Relaxed structures: MgSc2CSn

In MgSc2CSn, a fraction x of the Sc atoms was replaced by Ti. Every composition used one cell of 10 atoms with 4 of these sites, and the atoms and the lattice relaxed.

MgSc2CSn (P4/mmm), relaxed in HISS (our DFT code):
{"group": "P4/mmm", "cell": {"a": 4.531, "c": 4.365}, "sites": [["C", "1b", 0, 0, 0.5], ["Mg", "1a", 0, 0, 0], ["Sc", "2e", 0, 0.5, 0.5], ["Sn", "1c", 0.5, 0.5, 0]]}

Mg2Sc3TiC2Sn2 (Fmmm), relaxed in PBEsol (our DFT code):
{"group": "Fmmm", "cell": {"a": 8.688, "b": 8.754, "c": 8.965}, "sites": [["C", "8h", 0, 0.2408, 0], ["Mg", "8e", 0.25, 0.25, 0], ["Sc", "4b", 0, 0, 0.5], ["Sc", "8c", 0, 0.25, 0.25], ["Sn", "8d", 0.25, 0, 0.25], ["Ti", "4a", 0, 0, 0]]}

Mg2Sc3TiC2Sn2 (Fmmm), relaxed in HSE06 (our DFT code):
{"group": "Fmmm", "cell": {"a": 8.735, "b": 8.785, "c": 9.023}, "sites": [["C", "8h", 0, 0.2401, 0], ["Mg", "8e", 0.25, 0.25, 0], ["Sc", "4b", 0, 0, 0.5], ["Sc", "8c", 0, 0.25, 0.25], ["Sn", "8d", 0.25, 0, 0.25], ["Ti", "4a", 0, 0, 0]]}

MgScTiCSn (Pmmm), relaxed in PBEsol (our DFT code):
{"group": "Pmmm", "cell": {"a": 4.251, "b": 4.332, "c": 4.474}, "sites": [["C", "1e", 0, 0.5, 0], ["Mg", "1a", 0, 0, 0], ["Sc", "1g", 0, 0.5, 0.5], ["Sn", "1d", 0.5, 0, 0.5], ["Ti", "1f", 0.5, 0.5, 0]]}

MgScTiCSn (Pmmm), relaxed in BEEF-vdW (VASP):
{"group": "Pmmm", "cell": {"a": 4.296, "b": 4.38, "c": 4.533}, "sites": [["C", "1e", 0, 0.5, 0], ["Mg", "1a", 0, 0, 0], ["Sc", "1g", 0, 0.5, 0.5], ["Sn", "1d", 0.5, 0, 0.5], ["Ti", "1f", 0.5, 0.5, 0]]}

MgScTiCSn (Pmmm), relaxed in HSE06 (our DFT code):
{"group": "Pmmm", "cell": {"a": 4.258, "b": 4.358, "c": 4.497}, "sites": [["C", "1e", 0, 0.5, 0], ["Mg", "1a", 0, 0, 0], ["Sc", "1g", 0, 0.5, 0.5], ["Sn", "1d", 0.5, 0, 0.5], ["Ti", "1f", 0.5, 0.5, 0]]}

MgScTiCSn (Pmmm), relaxed in HISS (our DFT code):
{"group": "Pmmm", "cell": {"a": 4.243, "b": 4.351, "c": 4.484}, "sites": [["C", "1e", 0, 0.5, 0], ["Mg", "1a", 0, 0, 0], ["Sc", "1g", 0, 0.5, 0.5], ["Sn", "1d", 0.5, 0, 0.5], ["Ti", "1f", 0.5, 0.5, 0]]}

Mg2ScTi3C2Sn2 (Fmmm), relaxed in PBEsol (our DFT code):
{"group": "Fmmm", "cell": {"a": 8.475, "b": 8.614, "c": 8.704}, "sites": [["C", "8i", 0, 0, 0.2568], ["Mg", "8c", 0, 0.25, 0.25], ["Sc", "4a", 0, 0, 0], ["Sn", "8e", 0.25, 0.25, 0], ["Ti", "4b", 0, 0, 0.5], ["Ti", "8d", 0.25, 0, 0.25]]}

Mg2ScTi3C2Sn2 (Fmmm), relaxed in HSE06 (our DFT code):
{"group": "Fmmm", "cell": {"a": 8.496, "b": 8.658, "c": 8.721}, "sites": [["C", "8i", 0, 0, 0.2561], ["Mg", "8c", 0, 0.25, 0.25], ["Sc", "4a", 0, 0, 0], ["Sn", "8e", 0.25, 0.25, 0], ["Ti", "4b", 0, 0, 0.5], ["Ti", "8d", 0.25, 0, 0.25]]}

MgTi2CSn (P4/mmm), relaxed in r2SCAN (our DFT code):
{"group": "P4/mmm", "cell": {"a": 4.257, "c": 4.315}, "sites": [["C", "1b", 0, 0, 0.5], ["Mg", "1a", 0, 0, 0], ["Sn", "1c", 0.5, 0.5, 0], ["Ti", "2e", 0, 0.5, 0.5]]}

MgTi2CSn (P4/mmm), relaxed in PBEsol (our DFT code):
{"group": "P4/mmm", "cell": {"a": 4.23, "c": 4.287}, "sites": [["C", "1b", 0, 0, 0.5], ["Mg", "1a", 0, 0, 0], ["Sn", "1c", 0.5, 0.5, 0], ["Ti", "2e", 0, 0.5, 0.5]]}

MgTi2CSn (P4/mmm), relaxed in BEEF-vdW (VASP):
{"group": "P4/mmm", "cell": {"a": 4.278, "c": 4.337}, "sites": [["C", "1b", 0, 0, 0.5], ["Mg", "1a", 0, 0, 0], ["Sn", "1c", 0.5, 0.5, 0], ["Ti", "2e", 0, 0.5, 0.5]]}

MgTi2CSn (P4/mmm), relaxed in HSE06 (our DFT code):
{"group": "P4/mmm", "cell": {"a": 4.237, "c": 4.301}, "sites": [["C", "1b", 0, 0, 0.5], ["Mg", "1a", 0, 0, 0], ["Sn", "1c", 0.5, 0.5, 0], ["Ti", "2e", 0, 0.5, 0.5]]}

MgTi2CSn (P4/mmm), relaxed in HISS (our DFT code):
{"group": "P4/mmm", "cell": {"a": 4.22, "c": 4.289}, "sites": [["C", "1b", 0, 0, 0.5], ["Mg", "1a", 0, 0, 0], ["Sn", "1c", 0.5, 0.5, 0], ["Ti", "2e", 0, 0.5, 0.5]]}
